Monoclinic Li6Ce2BiAs3 from first principles

Li6Ce2BiAs3 was derived from Li3CeSb2 (P-3m1) by replacing Sb by As, then replacing 25% of the As by Bi in an ordered pattern.

How was it computed?
We optimised the atoms and lattice with plane-wave PBEsol in VASP, keeping the symmetry. We then ran r2SCAN (GPAW) on the result. For comparison we relaxed it with the machine-learned potential PET-OMat-S.

Computing times, on virtual CPUs of a shared Intel Xeon server
Method | k-points | One run
PBEsol (VASP) | 7×7×7 | not given
r2SCAN (GPAW) | 7×7×7 | 30 min on 8 CPUs
PET-OMat-S | n/a | under 1 s on 1 CPU
One run is the wall time to compute the 12-atom cell from scratch, at fixed geometry with those k-points, plus any analysis of its bands, orbitals and charges, which differs between methods.

Bulk Li6Ce2BiAs3 was computed with parallel spins. At its relaxed geometry under PBEsol, one antiparallel start ends about 25 meV per magnetic atom higher, and no other order was tried.

What does the calculation predict?
Formation energy (eV/atom): PBEsol gives −0.841, PET-OMat-S gives −0.863
Spin moment per atom (μB): PBEsol gives 0.16, r2SCAN gives 0.16
Volume per atom (Å³): PBEsol gives 19.02, PET-OMat-S gives 19.90
Bulk modulus (GPa): PET-OMat-S gives 44

It has no band gap in PBEsol, and the states at the Fermi level are mainly Ce f.

What is known of its stability?
At 0 K, PET-OMat-S finds no imaginary vibration in a supercell of 24 atoms. Its PBEsol energy of mixing from Li3CeAs2 and Li3CeBi2 in the P-3m1 structure is +22 meV/atom.

Where are the atoms?
The crystal is monoclinic (Cm). Its primitive cell in extended XYZ format, in Å:
12
Lattice="-2.1678 -3.7548 0 6.5123 -3.7599 0.0013 -2.1712 3.7567 7.0005" pbc="T T T"
Li 0.017 -0.01 0.024
Li 0.001 -0.001 6.963
Li -2.188 -1.24 5.962
Li 2.197 -1.268 5.882
Li 4.219 -2.436 0.973
Li 0.104 -2.563 0.997
Bi 4.349 -5.014 1.704
As 2.155 -1.244 1.776
As -2.156 1.245 5.261
As -0.008 -2.499 5.309
Ce 2.109 -3.721 3.557
Ce 0.068 -0.039 3.602